Relaxed structures: Pt3Ag4

One point defect at a time was put into Pt3Ag4: Pt-on-Ag antisite (site 1 of 2); N interstitial. The perfect cell has 28 atoms. Its lattice was held, and the atoms relaxed.

A neutral Pt-on-Ag antisite (site 1 of 2) in Pt3Ag4 (R3), 28-atom cell, relaxed in r2SCAN:
{"group": "R3", "cell": {"a": 7.523, "c": 27.866}, "sites": [["Ag", "3a", 0, 0, 0.4177], ["Ag", "3a", 0, 0, 0.6671], ["Ag", "3a", 0, 0, 0.9173], ["Ag", "9b", 0.0491, 0.2381, 0.084], ["Ag", "9b", 0.0492, 0.2395, 0.8329], ["Ag", "9b", 0.0496, 0.241, 0.3335], ["Ag", "9b", 0.0518, 0.2411, 0.5832], ["Pt", "3a", 0, 0, 0.1714], ["Pt", "9b", 0.1393, 0.7043, 0.6664], ["Pt", "9b", 0.1408, 0.7072, 0.9167], ["Pt", "9b", 0.1409, 0.7067, 0.416], ["Pt", "9b", 0.1423, 0.712, 0.1664]]}

A neutral Pt-on-Ag antisite (site 1 of 2) in Pt3Ag4 (R3), 28-atom cell, relaxed in PBEsol:
{"group": "R3", "cell": {"a": 7.453, "c": 27.602}, "sites": [["Ag", "3a", 0, 0, 0.4175], ["Ag", "3a", 0, 0, 0.6671], ["Ag", "3a", 0, 0, 0.9172], ["Ag", "9b", 0.0487, 0.2381, 0.0839], ["Ag", "9b", 0.0488, 0.2393, 0.8331], ["Ag", "9b", 0.0494, 0.2407, 0.3335], ["Ag", "9b", 0.0514, 0.2407, 0.5833], ["Pt", "3a", 0, 0, 0.1706], ["Pt", "9b", 0.14, 0.7055, 0.6665], ["Pt", "9b", 0.1414, 0.7076, 0.4162], ["Pt", "9b", 0.1414, 0.708, 0.9166], ["Pt", "9b", 0.1425, 0.7123, 0.1664]]}

A neutral N interstitial in Pt3Ag4 (R3), 28-atom cell, relaxed in r2SCAN:
{"group": "R3", "cell": {"a": 7.523, "c": 27.866}, "sites": [["Ag", "3a", 0, 0, 0.1682], ["Ag", "3a", 0, 0, 0.4181], ["Ag", "3a", 0, 0, 0.6684], ["Ag", "3a", 0, 0, 0.9176], ["Ag", "9b", 0.0438, 0.2388, 0.3338], ["Ag", "9b", 0.047, 0.2391, 0.5831], ["Ag", "9b", 0.0512, 0.2397, 0.8346], ["Ag", "9b", 0.0529, 0.2497, 0.0872], ["N", "3a", 0, 0, 0.0258], ["Pt", "9b", 0.1206, 0.706, 0.6646], ["Pt", "9b", 0.1386, 0.7033, 0.1675], ["Pt", "9b", 0.1397, 0.7037, 0.9165], ["Pt", "9b", 0.142, 0.7083, 0.4177]]}

A neutral N interstitial in Pt3Ag4 (R3), 28-atom cell, relaxed in PBEsol:
{"group": "R3", "cell": {"a": 7.453, "c": 27.602}, "sites": [["Ag", "3a", 0, 0, 0.1679], ["Ag", "3a", 0, 0, 0.4179], ["Ag", "3a", 0, 0, 0.6681], ["Ag", "3a", 0, 0, 0.9176], ["Ag", "9b", 0.0439, 0.2386, 0.3338], ["Ag", "9b", 0.047, 0.2389, 0.5832], ["Ag", "9b", 0.0508, 0.2394, 0.8346], ["Ag", "9b", 0.0523, 0.2492, 0.087], ["N", "3a", 0, 0, 0.0275], ["Pt", "9b", 0.1224, 0.7072, 0.6647], ["Pt", "9b", 0.1394, 0.7045, 0.1675], ["Pt", "9b", 0.1406, 0.7048, 0.9164], ["Pt", "9b", 0.1426, 0.709, 0.4177]]}
